Crystal record: In3AlB2P6 (Cm)

This crystal was built from GaBP2 (R3m; itself made from GaP by substitution) by replacing 33.3% of the B by Al in an ordered pattern, then replacing Ga by In.

PBE: plane-wave DFT (our DFT code), gave the structure
HSE06@PBE: hybrid DFT (GPAW), at the PBE geometry
PET-MAD-S 1.6: machine-learned potential, relaxed for itself
r2SCAN: meta-GGA DFT (our DFT code), at the PBE geometry

Computing times, on virtual CPUs of a shared Intel Xeon (Granite Rapids) server
Method | k-points | One run
PBE (our DFT code) | 6×6×5 | 3.3 min on 1 CPU
r2SCAN (our DFT code) | 6×6×5 | 86 s on 1 CPU
HSE06@PBE (GPAW) | 3×3×3 | not given
PET-MAD-S 1.6 | n/a | under 1 s on 1 CPU
One run is the wall time to compute the 12-atom cell from scratch, at fixed geometry with those k-points, plus any analysis of its bands, orbitals and charges, which differs between methods.

The HSE06@PBE k-mesh misses a band edge, which was reached by a step of 0.29 eV along the PBE bands. The formation energy's elemental references include orthorhombic P.

Band gap (eV): PBE gives 0.45, HSE06@PBE gives 1.05, r2SCAN gives 0.69
Formation energy (eV/atom): PBE gives −0.044, PET-MAD-S 1.6 gives −0.141
Volume per atom (Å³): PBE gives 20.01, PET-MAD-S 1.6 gives 19.64
Bulk modulus (GPa): PET-MAD-S 1.6 gives 84
Harmonic-mean hole mass (m_e): PBE gives 0.22

In PBE the gap is indirect; the valence edge is mainly P p.

At 0 K, PET-MAD-S 1.6 finds no imaginary vibration at the zone centre.

Monoclinic, Cm (No. 8), with a = 6.590 Å, b = 11.421 Å, c = 6.743 Å, β = 108.9°
Al 2a (0.000, 0, 0.003)
B 4b (0.005, 0.3337, 0.005)
P 4b (0.106, 0.3353, 0.315), 2a (0.115, 0, 0.364), 2a (0.601, 0, 0.907), 4b (0.155, 0.1878, 0.908)
In 2a (0.506, 0, 0.506), 4b (0.498, 0.3245, 0.507)

Al has 4 P at 2.30 to 2.54 Å; In has 4 P at 2.44 to 2.57 Å; B has 4 P at 1.97 to 2.20 Å.